Relaxed structures: Rb2Sn2O3

In Rb2Sn2O3, a fraction x of the Rb atoms was replaced by K. Every composition used one cell of 7 atoms with 2 of these sites, and the atoms and the lattice relaxed.

Rb2Sn2O3 (R-3m), relaxed in LDA (VASP):
{"group": "R-3m", "cell": {"a": 6.016, "c": 14.492}, "sites": [["O", "9d", 0, 0.5, 0.5], ["Rb", "3a", 0, 0, 0], ["Rb", "3b", 0, 0, 0.5], ["Sn", "6c", 0, 0, 0.2401]]}

KRbSn2O3 (R-3m), relaxed in LDA (VASP):
{"group": "R-3m", "cell": {"a": 5.948, "c": 14.266}, "sites": [["K", "3b", 0, 0, 0.5], ["O", "9d", 0, 0.5, 0.5], ["Rb", "3a", 0, 0, 0], ["Sn", "6c", 0, 0, 0.2425]]}

K2Sn2O3 (R-3m), relaxed in LDA (VASP):
{"group": "R-3m", "cell": {"a": 5.924, "c": 13.745}, "sites": [["K", "3a", 0, 0, 0], ["K", "3b", 0, 0, 0.5], ["O", "9d", 0, 0.5, 0.5], ["Sn", "6c", 0, 0, 0.2457]]}
